Trigonal Er3MnCo5 from first principles

The starting structure is that of Y3MnAu5 (R-3), with Y replaced by Er, and Au replaced by Co.

VASP relaxed the atoms and the lattice in PBE, with PBE PAW potentials (Mn_pv, Co, Er_3), a 520 eV cutoff, Gaussian smearing of 0.1 eV and 4×4×4 k-points along the computed cell's own vectors. The spins are collinear and spin–orbit coupling is left out, so no moment has an orbital part. An atom's moment is the part within a sphere round it, so the atoms' moments needn't add up to the cell's. In a test, such moments on V to Ni lay typically 0.2 to 0.4 μB from measured ordered moments. In a test, a search of spin orders like the one below ended with antiparallel spins for three in four known antiferromagnets, and with parallel ones for seven in eight ferromagnets.

Computing times, on virtual CPUs of a shared Intel Xeon server
Method | k-points | Work | Runs | Total CPU time
PBE (VASP) | 4×4×4 | 1 cell of 18 atoms, relaxed | 5 | 3.8 h
A total includes any relaxation, mostly from another method's geometry, and further runs for band edges, spin states, other properties or references, whose cells and meshes can differ.

The 4f electrons of Er are frozen in the core, as in Er³⁺, so no computed moment includes theirs. By Hund's rules the free ion has 9 μB, from spin and orbit together, and a crystal's field can lower that. The PBE formation energy is against the pure elements, each relaxed by the same method, and has no fitted corrections. In a test on known compounds, such values lay typically 0.05 eV per atom from measured enthalpies, and over 0.18 in one case of ten. It doesn't show whether the crystal is stable against other compounds.

Property | Method and value
Net spin moment of the 18-atom cell, without the 4f electrons of Er | PBE gives 14.86 μB
Formation energy | PBE gives −0.039 eV/atom
Volume | PBE gives 16.22 Å³ per atom

In PBE the state given has parallel spins, and no gap or one of under 0.1 eV. Its spins started with sizes of 4 μB on Mn and 2.5 μB on Co. The crystal was first relaxed from a start with parallel spins, and two other patterns of signs were then tried at that geometry. The first state is the one given. The nearest other had antiparallel spins that don't cancel, with a net moment of 1.44 μB for this cell, and lay 45 meV per atom of Co or Mn above it. An order that wasn't tried may lie lower. The relaxation kept the symmetry of the atoms and their starting spins. Any distortions of under 0.02 Å were then averaged out.

The crystal is trigonal, R-3 (No. 148, hexagonal axes), with a = 7.624 Å, c = 17.407 Å. These and the sites are of the conventional cell, and the computed one has 18 atoms.

Element | Site | Position | Spin moment in PBE, without the 4f electrons of Er (μB)
Mn | 6c | 0, 0, 0.3561 | 2.85
Co | 3a | 0, 0, 0 | 0.66
Co | 3b | 0, 0, 1/2 | 1.17
Co | 6c | 0, 0, 0.2236 | 1.09
Co | 18f | 0.4006, 0.0285, 0.0519 | 1.09
Er | 18f | 0.2584, 0.2851, 0.1030 | −0.23